In3AsP2 (P4mm)

This crystal was modelled from In3AsSb2 (Cmc21; itself made from InSb by substitution) by replacing Sb by P.

Structure relaxed by PBE in a DFT program. Also run on that structure: r2SCAN. Relaxed separately: the machine-learned potential PET-OMat-S.

Computing times, on virtual CPUs of a shared Intel Xeon (Granite Rapids) server
Method | k-points | One run
PBE | 8×8×2 | 2.6 min on 1 CPU
r2SCAN | 8×8×2 | 75 s on 1 CPU
PET-OMat-S | n/a | under 1 s on 1 CPU
One run is the wall time to compute the 12-atom cell from scratch, at fixed geometry with those k-points, plus any analysis of its bands, orbitals and charges, which differs between methods.

The density of states is a broadened average over interpolated bands, and can be 20% or more from the value at the Fermi level itself. The formation energy's elemental references include orthorhombic P.

Property | PBE | PET-OMat-S | r2SCAN
Formation energy (eV/atom) | −0.016 | −0.022 | n/a
Volume per atom (Å³) | 22.89 | 23.00 | n/a
Bulk modulus (GPa) | n/a | 50 | n/a
Density of states within 0.4 eV of E_F (states/eV per atom) | 0.39 | n/a | 0.35

It has no band gap in PBE, and the states at the Fermi level are mainly P p, In p and In s.

At 0 K, PET-OMat-S finds no imaginary vibration in a supercell of 48 atoms.

{"space_group": "P4mm (No. 99)", "abc_angstrom": [3.985, 3.985, 8.646], "angles": [90, 90, 90], "sites": [["As", "1a", 0, 0, 0.131], ["In", "1a", 0, 0, 0.5081], ["In", "1b", 0.5, 0.5, 0.1894], ["In", "1b", 0.5, 0.5, 0.817], ["P", "1b", 0.5, 0.5, 0.4999], ["P", "1a", 0, 0, 0.8547]]}